Relaxed structures: RhGe

Shear strain was applied to RhGe between [001] and [010]. The strain is the decrease of the right angle between them, in hundredths of a radian. Only the atoms relaxed in the strained cells.

RhGe (Pnma), +1.2% shear strain between [001] and [010], relaxed in PBE (VASP):
{"group": "P2_1/c", "cell": {"a": 3.346, "b": 5.712, "c": 7.263, "beta": 116.74}, "sites": [["Ge", "4e", 0.1814, 0.6931, 0.9345], ["Rh", "4e", 0.4537, 0.0047, 0.2034]]}

RhGe (Pnma), +2.4% shear strain between [001] and [010], relaxed in PBE (VASP):
{"group": "P2_1/c", "cell": {"a": 3.347, "b": 5.712, "c": 7.228, "beta": 116.2}, "sites": [["Ge", "4e", 0.1784, 0.6932, 0.9345], ["Rh", "4e", 0.454, 0.0047, 0.2035]]}

RhGe (Pnma), +3.6% shear strain between [001] and [010], relaxed in PBE (VASP):
{"group": "P2_1/c", "cell": {"a": 3.347, "b": 5.712, "c": 7.192, "beta": 115.65}, "sites": [["Ge", "4e", 0.1755, 0.6934, 0.9346], ["Rh", "4e", 0.4543, 0.0047, 0.2036]]}
